Relaxed structures: MoTe2

In MoTe2, one Mo atom in 8 was replaced by Fe, In or Bi. All runs used one cell of 24 atoms, in which the atoms and the lattice relaxed.

Fe substituting for Mo in MoTe2 (P63/mmc), 1 in 8, spin-polarized, relaxed in rVV10:
{"group": "P-6m2", "cell": {"a": 7.215, "c": 14.139}, "sites": [["Fe", "1a", 0, 0, 0], ["Mo", "1f", "2/3", "1/3", 0.5], ["Mo", "3j", 0.5038, 0.0075, 0], ["Mo", "3k", 0.1668, 0.3335, 0.5], ["Te", "2g", 0, 0, 0.3713], ["Te", "2i", "2/3", "1/3", 0.1315], ["Te", "6n", 0.0003, 0.5001, 0.3711], ["Te", "6n", 0.1634, 0.3268, 0.1245]]}

Bi substituting for Mo in MoTe2 (P63/mmc), 1 in 8, relaxed in rVV10:
{"group": "Amm2", "cell": {"a": 14.602, "b": 7.276, "c": 12.646}, "sites": [["Bi", "2a", 0, 0, 0.8062], ["Mo", "2a", 0, 0, 0.3538], ["Mo", "2b", 0.5, 0, 0.1682], ["Mo", "2b", 0.5, 0, 0.6658], ["Mo", "4d", 0, 0.1983, 0.5928], ["Mo", "4e", 0.5, 0.2493, 0.4157], ["Te", "4c", 0.1123, 0, 0.1717], ["Te", "4c", 0.1607, 0, 0.6413], ["Te", "4c", 0.3747, 0, 0.3334], ["Te", "4c", 0.3762, 0, 0.8326], ["Te", "8f", 0.1305, 0.2395, 0.4322], ["Te", "8f", 0.3769, 0.2475, 0.0828]]}
